RuNiGe2 (Fm-3m)

This crystal was built from RuNiAl2 (Fm-3m; itself made from NiAl by substitution) by replacing Al by Ge.

The geometry is from PBEsol (VASP, 500 eV cutoff) under symmetry constraints. Values from the machine-learned potential PET-OMat-S follow a separate relaxation.

Computing times, on virtual CPUs of a shared Intel Xeon server
Method | k-points | One run
PBEsol (VASP) | 11×11×11 | 33 s on 1 CPU
PET-OMat-S | n/a | under 1 s on 1 CPU
One run is the wall time to compute the 4-atom cell from scratch, at fixed geometry with those k-points, plus any analysis of its bands, orbitals and charges, which differs between methods.

A machine-learned potential finds that this structure, once disturbed, distorts and gains at least 111 meV per atom. The properties listed below are for a state with no moment on Ni. The Fermi velocity is from interpolated bands, which at times puts it 10 to 20% too low. The density of states is a broadened average over interpolated bands, and can be 20% or more from the value at the Fermi level itself.

The crystal is cubic (Fm-3m). Its primitive cell in POSCAR format:
RuNiGe2
1.0
0 2.9804 2.9804
2.9804 0 2.9804
2.9804 2.9804 0
Ge Ni Ru
2 1 1
Direct
0.25 0.25 0.25
0.75 0.75 0.75
0 0 0
0.5 0.5 0.5

Formation energy (eV/atom): PBEsol gives −0.082, PET-OMat-S gives −0.013
Volume per atom (Å³): PBEsol gives 13.24, PET-OMat-S gives 13.75
Density of states at E_F (states/eV per atom): PBEsol gives 0.89
Mean Fermi velocity (10⁵ m/s): PBEsol gives 3.7

It has no band gap in PBEsol, and the states at the Fermi level are mainly Ru d and Ni d.

At 0 K, PBEsol finds almost no stiffness against one strain.